Bi2ScAlO6 (P4/mmm)

This crystal was modelled from La2ScAlO6 (P4/mmm; itself made from LaAlO3 by substitution) by replacing La by Bi.

The geometry is from PBEsol (Quantum ESPRESSO, 90 Ry cutoff) under symmetry constraints. Single-point runs followed with the hybrid HSEsol (VASP). Values from the machine-learned potential MACE-MPA-0 follow a separate relaxation.

Computing times, on virtual CPUs of a shared server
Method | k-points | One run
PBEsol (Quantum ESPRESSO) | 8×8×4 | 2.6 min on 8 CPUs
revTPSS (VASP) | 8×8×4 | not given
HSEsol (VASP) | 5×5×2 | not given
MACE-MPA-0 | n/a | under 1 s on 1 CPU
One run is the wall time to compute the 10-atom cell from scratch, at fixed geometry with those k-points, plus any analysis of its bands, orbitals and charges, which differs between methods.

A machine-learned potential finds that this structure, once disturbed, distorts and gains at least 190 meV per atom. The HSEsol k-mesh misses a band edge, which was reached by a step of 0.18 eV along the PBEsol bands. Spin-orbit coupling is left out of the properties listed below, though the crystal holds Bi.

Method | Band gap (eV) | Formation energy (eV/atom) | Volume per atom (Å³)
PBEsol | 0.88 | −2.097 | 11.80
HSEsol | 1.88 | n/a | n/a
MACE-MPA-0 | n/a | −2.161 | 12.36

In PBEsol the gap is indirect; the valence edge is mainly O p; the conduction edge is mainly Bi p.

At 0 K, MACE-MPA-0 finds it unstable, with imaginary vibration at the zone centre (down to 212i cm⁻¹).

data_Bi2ScAlO6
_symmetry_space_group_name_H-M 'P4/mmm'
_symmetry_Int_Tables_number 123
_cell_length_a 3.915
_cell_length_b 3.915
_cell_length_c 7.696
_cell_angle_alpha 90
_cell_angle_beta 90
_cell_angle_gamma 90
loop_
_atom_site_label
_atom_site_fract_x
_atom_site_fract_y
_atom_site_fract_z
O1 0 0.5 0
O2 0 0 0.2342
O3 0 0.5 0.5
Al1 0 0 0
Sc1 0 0 0.5
Bi1 0.5 0.5 0.2416

Sc has 6 O at 1.96 to 2.05 Å; Al has 6 O at 1.80 to 1.96 Å.